Relaxed structures: Pd3Ni3GeSi2

A uniaxial stress strained Pd3Ni3GeSi2 along [100]. Positive strain is tensile. Indices refer to the conventional cell of the ordered crystal (Pm). On the hexagonal axes of the simpler crystal in which Ni and Pd aren't told apart, [100] is of the type <11-20>. The atoms and the rest of the lattice relaxed, so that the only stress is the imposed one.

Pd3Ni3GeSi2 (Pm), -3% uniaxial strain along [100], relaxed in PBEsol (VASP):
{"group": "Pm", "cell": {"a": 6.023, "b": 3.461, "c": 6.181, "beta": 117.79}, "sites": [["Ge", "1a", 0.3479, 0, 0.6769], ["Ni", "1a", 0.7461, 0, 0.001], ["Ni", "1a", 0.9928, 0, 0.7434], ["Ni", "1b", 0.6256, 0.5, 0.602], ["Pd", "1a", 0.254, 0, 0.2559], ["Pd", "1b", 0.4051, 0.5, 0.0031], ["Pd", "1b", 0.9732, 0.5, 0.3915], ["Si", "1a", 0.6756, 0, 0.3463], ["Si", "1b", 0.9797, 0.5, 0.9798]]}

Pd3Ni3GeSi2 (Pm), -1.5% uniaxial strain along [100], relaxed in PBEsol (VASP):
{"group": "Pm", "cell": {"a": 6.116, "b": 3.426, "c": 6.204, "beta": 118.45}, "sites": [["Ge", "1a", 0.3462, 0, 0.6775], ["Ni", "1a", 0.7454, 0, 0.9991], ["Ni", "1a", 0.9936, 0, 0.7429], ["Ni", "1b", 0.6269, 0.5, 0.6023], ["Pd", "1a", 0.2557, 0, 0.258], ["Pd", "1b", 0.405, 0.5, 0.0052], ["Pd", "1b", 0.9723, 0.5, 0.3893], ["Si", "1a", 0.6742, 0, 0.3452], ["Si", "1b", 0.9806, 0.5, 0.9803]]}

Pd3Ni3GeSi2 (Pm), +1.5% uniaxial strain along [100], relaxed in PBEsol (VASP):
{"group": "Pm", "cell": {"a": 6.266, "b": 3.347, "c": 6.303, "beta": 119.62}, "sites": [["Ge", "1a", 0.6778, 0, 0.3431], ["Ni", "1a", 0.7417, 0, 0.9951], ["Ni", "1a", 0.9954, 0, 0.7427], ["Ni", "1b", 0.6034, 0.5, 0.63], ["Pd", "1a", 0.2622, 0, 0.2595], ["Pd", "1b", 0.0083, 0.5, 0.4043], ["Pd", "1b", 0.3852, 0.5, 0.9712], ["Si", "1a", 0.3445, 0, 0.6726], ["Si", "1b", 0.9814, 0.5, 0.9814]]}

Pd3Ni3GeSi2 (Pm), +3% uniaxial strain along [100], relaxed in PBEsol (VASP):
{"group": "Pm", "cell": {"a": 6.309, "b": 3.3, "c": 6.338, "beta": 119.24}, "sites": [["Ge", "1a", 0.3357, 0, 0.6582], ["Ni", "1a", 0.2533, 0, 0.2595], ["Ni", "1a", 0.745, 0, 0.0042], ["Ni", "1b", 0.9727, 0.5, 0.3682], ["Pd", "1a", 0.0026, 0, 0.7382], ["Pd", "1b", 0.412, 0.5, 0.0288], ["Pd", "1b", 0.6057, 0.5, 0.5965], ["Si", "1a", 0.6724, 0, 0.3278], ["Si", "1b", 0.0006, 0.5, 0.0185]]}

Pd3Ni3GeSi2 (Pm), +3% uniaxial strain along [100], other dimensions held, relaxed in PBEsol (VASP):
{"group": "Pm", "cell": {"a": 6.279, "b": 3.386, "c": 6.361, "beta": 119.21}, "sites": [["Ge", "1a", 0.3378, 0, 0.6581], ["Ni", "1a", 0.2512, 0, 0.2579], ["Ni", "1a", 0.7472, 0, 0.0042], ["Ni", "1b", 0.9664, 0.5, 0.3661], ["Pd", "1a", 0.0039, 0, 0.7408], ["Pd", "1b", 0.4148, 0.5, 0.0319], ["Pd", "1b", 0.6061, 0.5, 0.5948], ["Si", "1a", 0.6718, 0, 0.3276], ["Si", "1b", 0.0008, 0.5, 0.0185]]}
